Relaxed structures: CaZrAg2Pb2

In CaZrAg2Pb2 at 2 GPa, every Ca atom was replaced by Sr or Ba. Each began in the structure of CaZrAg2Pb2, and the atoms and the lattice relaxed at 2 GPa within its symmetry.

SrZrAg2Pb2 (P-62m), at 2 GPa, relaxed in PBE:
{"group": "P-62m", "cell": {"a": 7.372, "c": 9.437}, "sites": [["Ag", "6i", 0, 0.2379, 0.2406], ["Pb", "1a", 0, 0, 0], ["Pb", "1b", 0, 0, 0.5], ["Pb", "4h", "1/3", "2/3", 0.2285], ["Sr", "3g", 0, 0.5625, 0.5], ["Zr", "3f", 0, 0.5396, 0]]}

BaZrAg2Pb2 (P-62m), at 2 GPa, relaxed in PBE:
{"group": "P-62m", "cell": {"a": 7.42, "c": 9.706}, "sites": [["Ag", "6i", 0, 0.2377, 0.2313], ["Ba", "3g", 0, 0.5586, 0.5], ["Pb", "1a", 0, 0, 0], ["Pb", "1b", 0, 0, 0.5], ["Pb", "4h", "1/3", "2/3", 0.2201], ["Zr", "3f", 0, 0.5546, 0]]}
